Relaxed structures: GaAl3AsSb3

One point defect at a time was put into GaAl3AsSb3: Ga vacancy; Sb interstitial; H interstitial. The perfect cell has 32 atoms. Its lattice was held, and the atoms relaxed.

GaAl3AsSb3 (Amm2), relaxed in PBEsol:
{"group": "Amm2", "cell": {"a": 4.272, "b": 8.54, "c": 12.056}, "sites": [["Al", "2a", 0, 0, 0.4991], ["Al", "4e", 0.5, 0.2377, 0.7549], ["As", "2b", 0.5, 0, 0.8764], ["Ga", "2a", 0, 0, 0.9923], ["Sb", "2b", 0.5, 0, 0.3725], ["Sb", "4d", 0, 0.2499, 0.125]]}

A neutral Ga vacancy in GaAl3AsSb3 (Amm2), 32-atom cell, relaxed in r2SCAN:
{"group": "Cmm2", "cell": {"a": 8.57, "b": 17.12, "c": 12.091}, "sites": [["Al", "2a", 0, 0, 0.4987], ["Al", "2b", 0, 0.5, 0.4976], ["Al", "4e", 0, 0.2411, 0.9986], ["Al", "8f", 0.2463, 0.3835, 0.2421], ["Al", "8f", 0.2478, 0.1304, 0.747], ["As", "4c", 0.25, 0.25, 0.6262], ["As", "4d", 0.2492, 0.5, 0.1228], ["Ga", "2b", 0, 0.5, 0.0174], ["Ga", "4e", 0, 0.2493, 0.5098], ["Sb", "4c", 0.25, 0.25, 0.1257], ["Sb", "4d", 0.248, 0.5, 0.6254], ["Sb", "4e", 0, 0.1086, 0.8767], ["Sb", "4e", 0, 0.1258, 0.3729], ["Sb", "4e", 0, 0.3728, 0.8766], ["Sb", "4e", 0, 0.373, 0.3766]]}

A neutral Ga vacancy in GaAl3AsSb3 (Amm2), 32-atom cell, relaxed in PBEsol:
{"group": "Cmm2", "cell": {"a": 8.545, "b": 17.079, "c": 12.056}, "sites": [["Al", "2a", 0, 0, 0.4982], ["Al", "2b", 0, 0.5, 0.4981], ["Al", "4e", 0, 0.2402, 0.9974], ["Al", "8f", 0.245, 0.1305, 0.7489], ["Al", "8f", 0.2464, 0.3853, 0.2403], ["As", "4c", 0.25, 0.25, 0.6268], ["As", "4d", 0.2412, 0, 0.1154], ["Ga", "2b", 0, 0.5, 0.0206], ["Ga", "4e", 0, 0.2497, 0.5098], ["Sb", "4c", 0.25, 0.25, 0.1264], ["Sb", "4d", 0.2486, 0.5, 0.6264], ["Sb", "4e", 0, 0.1036, 0.8822], ["Sb", "4e", 0, 0.1263, 0.3721], ["Sb", "4e", 0, 0.3733, 0.8774], ["Sb", "4e", 0, 0.3733, 0.3755]]}

A neutral Sb interstitial in GaAl3AsSb3 (Amm2), 32-atom cell, relaxed in r2SCAN:
33
Lattice="-8.5702 0 0 4.2851 -8.5602 0 0 0 12.0912" pbc="T T T"
Ga 4.241 -8.546 0.005
Ga -0.167 -8.546 1.321
Sb -2.181 -4.267 1.479
Sb 2.104 -4.264 1.479
As 2.281 -8.546 1.636
As -2.629 -8.546 1.884
Al 2.163 -6.473 2.976
Al -2.283 -6.414 3.046
Al -6.568 -2.118 3.046
Al -2.122 -2.058 2.976
Sb -0.045 -6.432 4.435
Sb -4.33 -2.1 4.435
Sb -4.364 -6.3 4.607
Sb -0.079 -2.232 4.607
Al -0.048 -8.546 5.98
Al 4.255 -8.546 5.962
Ga -0.074 -4.388 6.088
Ga -4.359 -4.143 6.088
As 2.074 -4.285 7.38
As -2.21 -4.247 7.38
Sb -2.189 -8.546 7.495
Sb 2.118 -8.546 7.475
Al 2.271 -6.278 8.811
Al -2.211 -6.228 8.824
Al -6.496 -2.304 8.824
Al -2.013 -2.254 8.811
Sb 0.053 -6.116 10.172
Sb -4.232 -2.416 10.171
Sb -4.275 -6.386 10.516
Sb 0.01 -2.146 10.516
Sb -1.03 -8.546 11
Al -0.038 -4.284 12.057
Al -4.323 -4.248 12.057

A neutral Sb interstitial in GaAl3AsSb3 (Amm2), 32-atom cell, relaxed in PBEsol:
33
Lattice="-8.5449 0 0 4.2724 -8.5397 0 0 0 12.0564" pbc="T T T"
Ga -0.208 -8.523 1.396
Sb 2.099 -4.263 1.479
Sb -2.173 -4.249 1.479
As 2.282 -8.526 1.599
As -2.726 -8.526 1.882
Al 2.183 -6.472 2.962
Al -2.275 -6.396 3.023
Al -6.547 -2.116 3.023
Al -2.089 -2.039 2.961
Sb -0.036 -6.428 4.4
Sb -4.308 -2.083 4.399
Sb -4.337 -6.273 4.606
Sb -0.065 -2.238 4.606
Al 4.262 -8.526 5.942
Al -0.051 -8.526 5.962
Ga -0.083 -4.401 6.07
Ga -4.356 -4.11 6.07
Sb 2.119 -8.526 7.443
As 2.059 -4.274 7.353
As -2.214 -4.237 7.353
Sb -2.175 -8.526 7.495
Al 2.282 -6.265 8.778
Al -2.189 -6.211 8.807
Al -6.462 -2.301 8.808
Al -1.991 -2.246 8.778
Sb 0.067 -6.126 10.154
Sb -4.205 -2.385 10.155
Sb -4.251 -6.352 10.483
Sb 0.022 -2.16 10.483
Sb -1.091 -8.525 11.01
Ga 4.216 -8.526 12.001
Al -0.038 -4.292 12.025
Al -4.311 -4.22 12.026

A neutral H interstitial in GaAl3AsSb3 (Amm2), 32-atom cell, relaxed in r2SCAN:
33
Lattice="-8.5702 0 0 4.2851 -8.5602 0 0 0 12.0912" pbc="T T T"
Al -4.271 -4.29 0.02
Al 0.014 -4.27 0.02
Ga -4.196 0 0.084
H -7.43 0 0.894
Sb -6.409 -4.268 1.542
Sb -2.124 -4.292 1.542
As -2.18 0 1.53
As -5.994 0 1.796
Al 2.172 -6.507 2.967
Al -2.113 -2.053 2.967
Al -2.036 -6.456 3.076
Al -6.321 -2.105 3.076
Sb -4.252 -6.433 4.533
Sb 0.034 -2.127 4.533
Sb 0.091 -6.385 4.609
Sb -4.194 -2.175 4.609
Al -8.552 0 6.069
Al -4.249 0 6.079
Ga -4.244 -4.317 6.174
Ga 0.041 -4.243 6.174
As -2.116 -4.311 7.559
As -6.401 -4.249 7.559
Sb -6.403 0 7.584
Sb -2.117 0 7.604
Al -2.123 -6.333 9.023
Al 2.126 -6.286 8.986
Al -2.159 -2.274 8.986
Al -6.408 -2.228 9.023
Sb -4.309 -6.376 10.523
Sb -0.024 -2.185 10.523
Sb 0.014 -6.415 10.597
Sb -4.271 -2.145 10.597
Ga -0.296 0 12.003

A neutral H interstitial in GaAl3AsSb3 (Amm2), 32-atom cell, relaxed in PBEsol:
33
Lattice="-8.5449 0 0 4.2724 -8.5397 0 0 0 12.0564" pbc="T T T"
Al -4.261 -4.281 0.021
Al 0.012 -4.259 0.021
Ga -4.177 0 0.073
H -7.385 0 0.889
Sb -6.393 -4.258 1.541
Sb -2.121 -4.281 1.541
As -2.173 0 1.524
As -5.959 0 1.796
Al 2.161 -6.493 2.958
Al -2.111 -2.046 2.958
Al -2.032 -6.437 3.074
Al -6.304 -2.103 3.074
Sb -4.245 -6.416 4.521
Sb 0.028 -2.124 4.521
Sb 0.092 -6.366 4.601
Sb -4.18 -2.174 4.601
Al -8.53 0 6.053
Al -4.237 0 6.062
Ga -4.234 -4.311 6.158
Ga 0.039 -4.229 6.158
As -2.11 -4.304 7.529
As -6.383 -4.235 7.529
Sb -6.385 0 7.565
Sb -2.112 0 7.589
Al -2.115 -6.316 8.996
Al 2.116 -6.267 8.956
Al -2.156 -2.273 8.956
Al -6.387 -2.224 8.996
Sb -4.297 -6.359 10.489
Sb -0.024 -2.18 10.489
Sb 0.015 -6.399 10.566
Sb -4.257 -2.141 10.566
Ga -0.296 0 11.962
